Tetragonal Cu2HgSiSe4 from first principles

The starting structure is that of CuGaS2 (I-42d), with S replaced by Se and Ga replaced by equal parts of Hg and Si in one ordered arrangement.

PBE: plane-wave DFT (Quantum ESPRESSO), gave the structure
MACE-MPA-0+D3(BJ): machine-learned potential, relaxed for itself

Computing times, on virtual CPUs of a shared server
Method | k-points | One run
PBE (Quantum ESPRESSO) | 7×7×7 | 2.2 min on 8 CPUs
MACE-MPA-0+D3(BJ) | n/a | under 1 s on 1 CPU
One run is the wall time to compute the 8-atom cell from scratch, at fixed geometry with those k-points, plus any analysis of its bands, orbitals and charges, which differs between methods.

The crystal is tetragonal (I-4). Its primitive cell in JSON:
{"lattice_angstrom": [[-2.8546, 2.8546, 5.731], [2.8546, -2.8546, 5.731], [2.8546, 2.8546, -5.731]], "species": ["Si", "Cu", "Cu", "Se", "Se", "Se", "Se", "Hg"], "fractional": [[0.5, 0.5, 0.0], [0.75, 0.25, 0.5], [0.0, 0.0, 0.0], [0.8337, 0.8748, 0.4813], [0.1252, 0.6065, 0.9589], [0.3935, 0.3524, 0.5187], [0.6476, 0.1663, 0.0411], [0.25, 0.75, 0.5]]}

Cu has 4 Se at 2.43 to 2.47 Å; Si has 4 Se at 2.34 Å; Hg has 4 Se at 2.69 Å.

Property | PBE | MACE-MPA-0+D3(BJ)
Formation energy (eV/atom) | −0.260 | −0.253
Volume per atom (Å³) | 23.35 | 22.49
Bulk modulus (GPa) | n/a | 65

It has no band gap in PBE.

At 0 K, MACE-MPA-0+D3(BJ) finds no imaginary vibration in a supercell of 64 atoms.